Relaxed structures: WCr3Al2C2

Films of WCr3Al2C2 with (11-20) faces were cut to different thicknesses. Each has the bulk's composition, and bare surfaces. The in-plane lattice was held at the bulk's, and all atoms relaxed.

WCr3Al2C2 (P3m1), relaxed in r2SCAN:
{"group": "P3m1", "cell": {"a": 2.873, "c": 12.891}, "sites": [["Al", "1a", 0, 0, 0.2456], ["Al", "1c", "2/3", "1/3", 0.7622], ["C", "1b", "1/3", "2/3", 0.0032], ["C", "1b", "1/3", "2/3", 0.4869], ["Cr", "1a", 0, 0, 0.9217], ["Cr", "1c", "2/3", "1/3", 0.0844], ["Cr", "1c", "2/3", "1/3", 0.4076], ["W", "1a", 0, 0, 0.5884]]}

The (11-20) surface of WCr3Al2C2 (P3m1), 4.3 Å film, spin-polarized, relaxed in PBEsol:
24
Lattice="12.8448 0 0 0 4.9624 0 0 0 15.8651" pbc="T T F"
C 6.548 0.872 6.377
C 12.795 0.791 6.511
Cr 1.112 2.234 6.648
Al 9.644 2.628 6.591
Al 3.093 4.037 6.556
Cr 7.599 4.338 6.634
W 5.261 2.388 6.689
Cr 11.65 4.264 6.91
Al 9.584 0.26 7.933
Al 3.104 1.441 7.933
Cr 7.564 1.651 7.933
Cr 11.786 1.66 7.933
C 0.092 3.215 7.933
C 6.66 3.334 7.933
Cr 1.033 4.905 7.933
W 5.331 4.942 7.933
Cr 11.65 4.264 8.955
Cr 1.112 2.234 9.217
W 5.261 2.388 9.176
Cr 7.599 4.338 9.231
Al 9.644 2.628 9.274
Al 3.093 4.037 9.309
C 12.795 0.791 9.354
C 6.548 0.872 9.488

The (11-20) surface of WCr3Al2C2 (P3m1), 4.3 Å film, spin-polarized, relaxed in r2SCAN (doubtful):
24
Lattice="12.892 0 0 0 4.9767 0 0 0 15.8651" pbc="T T F"
C 6.506 0.905 6.416
Cr 7.654 4.281 6.439
C 12.82 0.741 6.524
Cr 1.114 2.308 6.454
Al 9.762 2.593 6.581
Al 3.141 4.096 6.565
W 5.224 2.386 6.693
Cr 11.683 4.271 6.88
Al 9.636 0.256 7.933
Al 3.086 1.424 7.933
Cr 7.602 1.73 7.933
Cr 11.869 1.664 7.933
C 0.093 3.223 7.933
C 6.663 3.371 7.933
Cr 1.012 4.901 7.933
W 5.382 4.964 7.933
Cr 11.683 4.271 8.985
W 5.224 2.386 9.172
C 12.82 0.741 9.342
Al 9.762 2.593 9.284
Al 3.141 4.096 9.3
C 6.506 0.905 9.449
Cr 1.114 2.308 9.411
Cr 7.654 4.281 9.427

The (11-20) surface of WCr3Al2C2 (P3m1), 5.7 Å film, spin-polarized, relaxed in PBEsol:
32
Lattice="12.8448 0 0 0 4.9624 0 0 0 17.2977" pbc="T T F"
C 6.553 0.878 6.373
C 12.808 0.817 6.515
Al 3.08 4.104 6.545
Cr 1.108 2.308 6.639
Al 9.674 2.519 6.626
Cr 7.674 4.324 6.61
W 5.204 2.335 6.654
Cr 11.668 4.29 6.655
C 6.585 3.286 7.844
Cr 7.55 1.662 7.916
Cr 11.798 1.671 7.95
C 12.822 3.298 7.863
Cr 0.999 4.93 7.938
W 5.333 4.927 7.873
Al 9.672 0.154 7.962
Al 3.076 1.504 7.972
Al 9.672 2.635 9.335
Al 3.076 3.985 9.326
Cr 11.798 4.152 9.348
C 12.822 0.817 9.434
Cr 0.999 2.449 9.36
W 5.333 2.446 9.425
Cr 7.55 4.143 9.381
C 6.585 0.805 9.454
Cr 11.668 1.809 10.642
W 5.204 4.816 10.643
Al 9.674 0.038 10.672
Cr 7.674 1.843 10.687
Cr 1.108 4.789 10.659
Al 3.08 1.623 10.752
C 12.808 3.298 10.783
C 6.553 3.359 10.925

The (11-20) surface of WCr3Al2C2 (P3m1), 7.2 Å film, spin-polarized, relaxed in PBEsol (doubtful):
40
Lattice="12.8448 0 0 0 4.9624 0 0 0 18.7302" pbc="T T F"
C 6.546 0.859 6.365
C 12.799 0.825 6.533
Cr 1.094 2.322 6.635
W 5.209 2.346 6.624
Al 3.079 4.115 6.575
Cr 7.661 4.314 6.621
Al 9.676 2.513 6.669
Cr 11.676 4.278 6.655
C 6.576 3.294 7.835
Al 3.078 1.538 7.944
Cr 7.55 1.663 7.91
C 12.819 3.301 7.89
Cr 1 4.933 7.95
W 5.332 4.947 7.883
Al 9.675 0.127 7.962
Cr 11.792 1.672 7.967
C 6.592 0.807 9.365
C 12.825 0.819 9.365
Cr 1.018 2.483 9.365
W 5.318 2.455 9.365
Al 9.671 2.537 9.365
Al 3.082 4.076 9.365
Cr 7.597 4.124 9.365
Cr 11.775 4.123 9.365
Al 9.675 0.127 10.768
Al 3.078 1.538 10.786
Cr 7.55 1.663 10.821
Cr 11.792 1.672 10.763
C 12.819 3.301 10.841
Cr 1 4.933 10.781
W 5.332 4.947 10.847
C 6.576 3.294 10.895
Cr 1.094 2.322 12.095
W 5.209 2.346 12.106
Al 9.676 2.513 12.062
Cr 7.661 4.314 12.109
Cr 11.676 4.278 12.075
C 12.799 0.825 12.198
Al 3.079 4.115 12.155
C 6.546 0.859 12.365

The (11-20) surface of WCr3Al2C2 (P3m1), 7.2 Å film, spin-polarized, relaxed in r2SCAN (doubtful):
40
Lattice="12.892 0 0 0 4.9767 0 0 0 18.7302" pbc="T T F"
C 6.47 0.903 6.327
Cr 7.608 4.251 6.372
C 0.008 0.837 6.505
Cr 11.762 4.246 6.47
Cr 1.186 2.371 6.561
W 5.172 2.389 6.587
Al 9.717 2.519 6.633
Al 3.108 4.198 6.558
Cr 7.571 1.653 7.822
C 6.597 3.307 7.803
C 12.849 3.325 7.831
Al 9.703 0.095 7.885
Cr 11.853 1.668 7.878
Cr 1.012 4.957 7.914
W 5.341 4.956 7.863
Al 3.122 1.548 7.97
C 6.635 0.815 9.365
C 12.861 0.832 9.365
W 5.338 2.448 9.365
Cr 1.046 2.475 9.365
Al 9.722 2.49 9.365
Al 3.132 4.069 9.365
Cr 7.603 4.113 9.365
Cr 11.79 4.144 9.365
Al 9.703 0.095 10.845
Al 3.122 1.548 10.761
Cr 1.012 4.957 10.817
Cr 7.571 1.653 10.909
Cr 11.853 1.668 10.852
C 6.597 3.307 10.927
C 12.849 3.325 10.9
W 5.341 4.956 10.867
W 5.172 2.389 12.143
Al 9.717 2.519 12.098
C 0.008 0.837 12.225
Cr 1.186 2.371 12.169
Al 3.108 4.198 12.172
Cr 11.762 4.246 12.26
C 6.47 0.903 12.403
Cr 7.608 4.251 12.358
